Relaxed structures: GaVC2

In GaVC2, every V atom was replaced by Nb or Ta. Each began in the structure of GaVC2, and the atoms and the lattice relaxed within its symmetry.

GaVC2 (P63mc), relaxed in PBEsol (Quantum ESPRESSO):
{"group": "P6_3mc", "cell": {"a": 3.294, "c": 10.003}, "sites": [["C", "2a", 0, 0, 0.0055], ["C", "2b", "1/3", "2/3", 0.2362], ["Ga", "2b", "1/3", "2/3", 0.4453], ["V", "2a", 0, 0, 0.189]]}

GaNbC2 (P63mc), held on the lattice of GaVC2, relaxed in PBEsol (Quantum ESPRESSO):
{"group": "P6_3mc", "cell": {"a": 3.294, "c": 10.002}, "sites": [["C", "2a", 0, 0, 0.4925], ["C", "2b", "1/3", "2/3", 0.247], ["Ga", "2b", "1/3", "2/3", 0.4476], ["Nb", "2a", 0, 0, 0.1889]]}
